Computed properties of MoNbPd4 (Pmmm)

This crystal was built from TaNbPd4 (Pmmm) by replacing Ta by Mo.

Structure relaxed by r2SCAN in our DFT code. Relaxed separately: PBEsol (our DFT code).

Computing times, on virtual CPUs of a shared AMD EPYC server
Method | k-points | One run
r2SCAN (our DFT code) | 13×10×5 | 80 s on 1 CPU
PBEsol (our DFT code) | 13×10×5 | 52 s on 1 CPU
TM (VASP) | 13×10×5 | not given
r2SCAN+SOC (our DFT code) | 13×10×5 | 91 s on 2 CPUs
HSE06 (our DFT code) | 11×8×4 | 83 s on 4 CPUs
One run is the wall time to compute the 6-atom cell from scratch, at fixed geometry with those k-points, plus any analysis of its bands, orbitals and charges, which differs between methods.

The plasma energy is the unscreened one, from the bands' slopes on the Fermi surface, which was sampled on a fine grid of its own, and not on the k-mesh. It is not the plasmon's energy, which is shifted by transitions between bands. Among metals that have been measured, Drude fits to optical data mostly come within 10% of such values for simple and noble metals. They are up to about 40% lower for transition metals and their compounds, and lower still for strongly correlated ones. The mean over directions is a root mean square. The product ρλ of resistivity and mean free path follows from the Fermi surface alone, which was sampled on a fine grid of its own, and not on the k-mesh. It assumes one mean free path λ for all electrons, and gives neither ρ nor λ by itself. The smaller it is, the less resistivity a thin film's or wire's surfaces add. As a guide to real films it is rough: among metals that have been measured, fits to resistivity against thickness match it for some, and are larger for most, at times tenfold. The mean over directions is a harmonic one.

{"space_group": "Pmmm (No. 47)", "abc_angstrom": [2.78, 3.94, 8.313], "angles": [90, 90, 90], "sites": [["Nb", "1h", 0.5, 0.5, 0.5], ["Pd", "2q", 0, 0, 0.3312], ["Pd", "2t", 0.5, 0.5, 0.1631], ["Mo", "1a", 0, 0, 0]]}

At 0 K, PBEsol finds no imaginary vibration at the zone centre, though the machine-learned potential PET-OMAD-S finds it unstable, with imaginary vibration in a supercell of 48 atoms (down to 87i cm⁻¹).

Property | Method and value
Formation energy (eV/atom) | r2SCAN gives −0.266, PBEsol gives −0.302
Volume per atom (Å³) | r2SCAN gives 15.18, PBEsol gives 14.88
Drude plasma energy (mean over directions), in eV | r2SCAN gives 5.59, PBEsol gives 5.55
Resistivity times mean free path, ρλ (mean over directions), in 10⁻¹⁶ Ω m² | r2SCAN gives 8.93, PBEsol gives 8.70

It has no band gap in r2SCAN, and the states at the Fermi level are mainly Mo d and Pd d. It has none in HSE06 either.